Sb4SSeTe4 (R3m)

The starting structure is that of Sb2Te3 (R-3m), with 1/6 of the Te replaced by S and 1/6 of the Te replaced by Se in one ordered arrangement.

Method
Structure relaxed by r2SCAN+rVV10 in the program VASP. Also run on that structure: the hybrid HSE06 (VASP).

Computing times, on virtual CPUs of a shared Intel Xeon server
Method | k-points | One run
r2SCAN+rVV10 (VASP) | 8×8×8 | 3.9 min on 12 CPUs
TM (VASP) | 8×8×8 | 8.1 min on 2 CPUs
HSE06 (VASP) | 5×5×5 | 40 min on 16 CPUs
One run is the wall time to compute the 10-atom cell from scratch, at fixed geometry with those k-points, plus any analysis of its bands, orbitals and charges, which differs between methods.

Spin-orbit coupling is left out of the properties listed below, though the crystal holds Sb and Te. The formation energy's elemental references include the S8 molecule.

Structure
data_Sb4SSeTe4
_symmetry_space_group_name_H-M 'R3m'
_symmetry_Int_Tables_number 160
_cell_length_a 4.183
_cell_length_b 4.183
_cell_length_c 60.05
_cell_angle_alpha 90
_cell_angle_beta 90
_cell_angle_gamma 120
loop_
_atom_site_label
_atom_site_fract_x
_atom_site_fract_y
_atom_site_fract_z
S1 0 0 0.0026
Se1 0 0 0.3879
Sb1 0 0 0.3083
Sb2 0 0 0.1988
Sb3 0 0 0.7979
Sb4 0 0 0.6966
Te1 0 0 0.1022
Te2 0 0 0.8946
Te3 0 0 0.6125
Te4 0 0 0.4986

Properties
Property | Method and value
Band gap (eV) | r2SCAN+rVV10 gives 0.13, HSE06 gives 0.22
Formation energy (eV/atom) | r2SCAN+rVV10 gives −0.183
Volume per atom (Å³) | r2SCAN+rVV10 gives 30.32

The r2SCAN+rVV10 gap is so narrow that the bands may be crossed or inverted.